Crystal record: Rb2BiNbO6 (Fm-3m)

Rb2BiNbO6 was built from K2TaNbO6 (Fm-3m) by replacing K by Na, then replacing Na by Rb, then replacing Ta by Bi.

Method
VASP relaxed the cell in r2SCAN, with PBE PAW potentials (O, Rb_sv, Nb_sv, Bi_d), a 520 eV cutoff, Gaussian smearing of 0.02 eV. That geometry also served for G0W0@PBE (VASP).

Computing times, on virtual CPUs of a shared Intel Xeon server
Method | k-points | One run
r2SCAN (VASP) | 5×5×5 | not given
r2SCAN (GPAW) | 5×5×5 | 8.8 min on 8 CPUs
rSCAN (VASP) | 5×5×5 | not given
HSE06 (VASP) | 3×3×3 | not given
G0W0@PBE (VASP) | 2×2×2 | not given
One run is the wall time to compute the 10-atom cell from scratch, at fixed geometry with those k-points, plus any analysis of its bands, orbitals and charges, which differs between methods.

The G0W0@PBE gap is rough, as its k-mesh is coarse. Spin-orbit coupling is left out of the properties listed below, though the crystal holds Bi.

Structure
The crystal is cubic (Fm-3m). Its primitive cell in JSON:
{"lattice_angstrom": [[2.9173, 4.1257, -2.9173], [2.9173, 4.1257, 2.9173], [5.8346, 0.0, 0.0]], "species": ["O", "O", "O", "O", "O", "O", "Rb", "Rb", "Nb", "Bi"], "fractional": [[0.7579, 0.2421, 0.2421], [0.2421, 0.7579, 0.7579], [0.2421, 0.7579, 0.2421], [0.7579, 0.2421, 0.7579], [0.2421, 0.2421, 0.7579], [0.7579, 0.7579, 0.2421], [0.25, 0.25, 0.25], [0.75, 0.75, 0.75], [0.0, 0.0, 0.0], [0.5, 0.5, 0.5]]}

Properties
Method | Band gap (eV) | Formation energy (eV/atom) | Volume per atom (Å³) | Bulk modulus (GPa)
r2SCAN | 0.52 | −1.980 | 14.05 | 149
G0W0@PBE | 1.12 | n/a | n/a | n/a

In r2SCAN the gap is nearly direct; the valence edge is mainly O p; the conduction edge is mainly O p, Bi s and Nb d. In GPAW, r2SCAN gives a band gap of 0.74 eV. Local-orbital LDA in the program SIESTA disagrees on the band gap, giving 0.00 eV. LDA in the program ABINIT disagrees on the band gap, giving 0.11 eV.

Stability
At 0 K, PBEsol in the program VASP finds no imaginary vibration at the zone centre.